Orthorhombic K3Na2AgTe3 from first principles

K3Na2AgTe3 was modelled from KNaTe (P-62m) by replacing 33.3% of the Na by Ag in an ordered pattern.

How was it computed?
Our DFT code relaxed the cell in r2SCAN, with our DFT code's soft PAW datasets, plane waves to 500 eV, Gaussian smearing of 0.1 eV. A copy was also relaxed with the hybrid HSE06 (our DFT code) and PBEsol (our DFT code).

Computing times, on virtual CPUs of a shared Intel Xeon server
Method | k-points | One run
r2SCAN (our DFT code) | 5×5×7 | 3.1 min on 4 CPUs
r2SCAN (VASP) | 5×5×7 | not given
PBEsol (our DFT code) | 5×5×7 | 2.7 min on 2 CPUs
r2SCAN+D4 (our DFT code) | 5×5×7 | 3 min on 2 CPUs
HSE06 (our DFT code) | 5×5×7 | 4.7 min on 16 CPUs
PBE0-1/3+SOC (our DFT code) | 2×2×3 | 5.5 min on 8 CPUs
One run is the wall time to compute the 9-atom cell from scratch, at fixed geometry with those k-points, plus any analysis of its bands, orbitals and charges, which differs between methods. Semilocal runs correct the energies, forces and stresses of PBE0-1/3+SOC (our DFT code) for a coarse k-mesh, and a single run's time leaves them out.

Spin-orbit coupling is left out of the properties listed below, though the crystal holds Te.

Where are the atoms?
The crystal is orthorhombic (Amm2). Its primitive cell in fractional coordinates:
a, b, c = 7.865, 8.191, 5.103 Å; α, β, γ = 90°, 90°, 118.69°
Ag 0.738 0 0.5
Na 0.2355 0.2471 0.5
Na 0.9885 0.7529 0.5
K 0.4469 0 0
K 0.5763 0.5697 0
K 0.0066 0.4303 0
Te 0.9833 0 0
Te 0.3514 0.6779 0.5
Te 0.6735 0.3221 0.5

What does the calculation predict?
Property | Method and value
Band gap (eV) | r2SCAN gives 1.66, HSE06 gives 1.93, PBEsol gives 1.07
Formation energy (eV/atom) | r2SCAN gives −1.019, HSE06 gives −0.964, PBEsol gives −0.824
Volume per atom (Å³) | r2SCAN gives 32.04, HSE06 gives 32.31, PBEsol gives 30.85
Harmonic-mean electron mass (m_e) | r2SCAN gives 0.202, HSE06 gives 0.190, PBEsol gives 0.152

In r2SCAN the gap is direct; the valence edge is mainly Te p. PBE0-1/3 typically makes a semiconductor's gap 1.1 eV too wide. The hybrid PBE0-1/3+SOC in our DFT code disagrees on the band gap, giving 2.87 eV.

What is known of its stability?
At 0 K, the machine-learned potential SevenNet-l3i5 finds a vibration that is very soft or unstable.